Relaxed structures: MnNi3

A uniaxial stress strained MnNi3 along [111]. Positive strain is tensile. The atoms and the rest of the lattice relaxed, so that the only stress is the imposed one.

MnNi3 (Pm-3m), -2% uniaxial strain along [111], spin-polarized, relaxed in PBE (VASP):
{"group": "R-3m", "cell": {"a": 5.064, "c": 6.053}, "sites": [["Mn", "3a", 0, 0, 0], ["Ni", "9e", 0, 0.5, 0]]}

MnNi3 (Pm-3m), -1% uniaxial strain along [111], spin-polarized, relaxed in PBE (VASP):
{"group": "R-3m", "cell": {"a": 5.053, "c": 6.114}, "sites": [["Mn", "3a", 0, 0, 0], ["Ni", "9e", 0, 0.5, 0]]}

MnNi3 (Pm-3m), +1% uniaxial strain along [111], spin-polarized, relaxed in PBE (VASP):
{"group": "R-3m", "cell": {"a": 5.033, "c": 6.238}, "sites": [["Mn", "3a", 0, 0, 0], ["Ni", "9e", 0, 0.5, 0]]}

MnNi3 (Pm-3m), +2% uniaxial strain along [111], spin-polarized, relaxed in PBE (VASP):
{"group": "R-3m", "cell": {"a": 5.025, "c": 6.3}, "sites": [["Mn", "3a", 0, 0, 0], ["Ni", "9e", 0, 0.5, 0]]}

MnNi3 (Pm-3m), +2% uniaxial strain along [111], other dimensions held, spin-polarized, relaxed in PBE (VASP):
{"group": "R-3m", "cell": {"a": 5.043, "c": 6.3}, "sites": [["Mn", "3a", 0, 0, 0], ["Ni", "9e", 0, 0.5, 0]]}
